Relaxed structures: HfZrS4

In HfZrS4, a fraction x of the Hf atoms was replaced by Ta. Every composition used one cell of 24 atoms with 4 of these sites, and the atoms and the lattice relaxed.

HfZrS4 (P-3m1), relaxed in PBE+D3(BJ) (VASP):
{"group": "P-3m1", "cell": {"a": 3.615, "c": 45.89}, "sites": [["Hf", "2c", 0, 0, 0.0626], ["Hf", "2c", 0, 0, 0.1877], ["S", "2d", "1/3", "2/3", 0.0941], ["S", "2d", "1/3", "2/3", 0.2192], ["S", "2d", "1/3", "2/3", 0.3447], ["S", "2d", "1/3", "2/3", 0.4696], ["S", "2d", "1/3", "2/3", 0.5945], ["S", "2d", "1/3", "2/3", 0.7193], ["S", "2d", "1/3", "2/3", 0.8438], ["S", "2d", "1/3", "2/3", 0.969], ["Zr", "2c", 0, 0, 0.3127], ["Zr", "2c", 0, 0, 0.4376]]}
